Relaxed structures: TiRh5Zn2

One point defect at a time was put into TiRh5Zn2: Ti-on-Zn antisite; Rh vacancy (next to 8 Rh and 4 Ti). The perfect cell has 32 atoms. Its lattice was held, and the atoms relaxed.

TiRh5Zn2 (I4/mmm), relaxed in PBEsol:
{"group": "I4/mmm", "cell": {"a": 3.916, "c": 14.057}, "sites": [["Rh", "2b", 0, 0, 0.5], ["Rh", "8g", 0, 0.5, 0.1275], ["Ti", "2a", 0, 0, 0], ["Zn", "4e", 0, 0, 0.2495]]}

A neutral Ti-on-Zn antisite in TiRh5Zn2 (I4/mmm), 32-atom cell, relaxed in r2SCAN:
32
Lattice="-1.9745 -1.9745 -7.0134 7.898 0 0 0 -7.898 0" pbc="T T T"
Rh 3.951 -7.9 -6.994
Ti 1.976 -5.922 -6.993
Rh -0.002 -3.947 -6.994
Ti 5.922 -1.976 -6.981
Rh 1.972 -7.906 -5.223
Rh 5.925 -7.899 -5.184
Rh -0.008 -5.926 -5.223
Rh 3.958 -5.923 -5.232
Rh 1.975 -3.94 -5.232
Rh 5.924 -3.947 -5.194
Rh -0.001 -1.973 -5.184
Rh 3.951 -1.974 -5.194
Zn 0.022 -7.876 -3.5
Zn 3.925 -7.874 -3.497
Zn 1.976 -5.922 -3.526
Zn 5.921 -5.921 -3.514
Zn 0.024 -3.973 -3.497
Zn 3.926 -3.972 -3.506
Zn 1.977 -1.977 -3.514
Ti 5.922 -1.976 -3.497
Rh 1.972 -7.898 -1.789
Rh 5.924 -7.89 -1.825
Rh 0 -5.926 -1.789
Rh 3.949 -5.921 -1.788
Rh 5.921 -3.956 -1.823
Rh 1.977 -3.949 -1.788
Rh 0.008 -1.974 -1.825
Rh 3.942 -1.977 -1.823
Ti 3.95 -7.901 -0.038
Rh 1.973 -5.925 0
Ti -0.003 -3.948 -0.038
Rh 5.927 -1.971 -0.01

A neutral Ti-on-Zn antisite in TiRh5Zn2 (I4/mmm), 32-atom cell, relaxed in PBEsol:
32
Lattice="-1.9581 -1.9581 -7.0285 7.8323 0 0 0 -7.8323 0" pbc="T T T"
Rh 3.917 -7.833 -7.012
Ti 1.959 -5.873 -7.011
Rh -0.001 -3.916 -7.012
Ti 5.873 -1.959 -6.996
Rh 1.956 -7.839 -5.241
Rh 5.876 -7.832 -5.206
Rh -0.007 -5.877 -5.241
Rh 3.924 -5.874 -5.248
Rh 1.959 -3.908 -5.248
Rh 5.875 -3.915 -5.214
Rh 0 -1.956 -5.206
Rh 3.917 -1.957 -5.214
Zn 0.02 -7.812 -3.508
Zn 3.895 -7.811 -3.505
Zn 1.959 -5.873 -3.531
Zn 5.873 -5.872 -3.521
Zn 0.021 -3.937 -3.505
Zn 3.896 -3.936 -3.512
Zn 1.96 -1.959 -3.521
Ti 5.873 -1.959 -3.511
Rh 1.955 -7.833 -1.786
Rh 5.875 -7.826 -1.818
Rh -0.001 -5.877 -1.786
Rh 3.917 -5.872 -1.787
Rh 1.96 -3.916 -1.787
Rh 5.872 -3.922 -1.818
Rh 0.007 -1.957 -1.818
Rh 3.91 -1.96 -1.818
Ti 3.916 -7.835 -0.032
Rh 1.957 -5.875 -0.003
Ti -0.003 -3.916 -0.032
Rh 5.876 -1.956 -0.011

A neutral Rh vacancy (next to 8 Rh and 4 Ti) in TiRh5Zn2 (I4/mmm), 32-atom cell, relaxed in r2SCAN:
{"group": "C2/m", "cell": {"a": 11.169, "b": 11.169, "c": 7.549, "beta": 111.71}, "sites": [["Rh", "2a", 0, 0, 0], ["Rh", "4e", 0.25, 0.25, 0], ["Rh", "8j", 0.0588, 0.1253, 0.7408], ["Rh", "8j", 0.0615, 0.3781, 0.7574], ["Rh", "8j", 0.1832, 0.3765, 0.2469], ["Rh", "8j", 0.1894, 0.1239, 0.2563], ["Ti", "4g", 0, 0.2478, 0], ["Ti", "4i", 0.2464, 0, 0.9955], ["Zn", "4i", 0.123, 0.5, 0.5012], ["Zn", "4i", 0.1286, 0, 0.5057], ["Zn", "8j", 0.1256, 0.252, 0.5039]]}

A neutral Rh vacancy (next to 8 Rh and 4 Ti) in TiRh5Zn2 (I4/mmm), 32-atom cell, relaxed in PBEsol:
{"group": "C2/m", "cell": {"a": 11.077, "b": 11.077, "c": 7.554, "beta": 111.5}, "sites": [["Rh", "2a", 0, 0, 0], ["Rh", "4e", 0.25, 0.25, 0], ["Rh", "8j", 0.0594, 0.1253, 0.7426], ["Rh", "8j", 0.0613, 0.3779, 0.7562], ["Rh", "8j", 0.1836, 0.3765, 0.2476], ["Rh", "8j", 0.189, 0.1241, 0.2548], ["Ti", "4g", 0, 0.249, 0], ["Ti", "4i", 0.2479, 0, 0.9964], ["Zn", "4i", 0.1235, 0.5, 0.5013], ["Zn", "4i", 0.1279, 0, 0.5048], ["Zn", "8j", 0.1255, 0.2516, 0.5035]]}
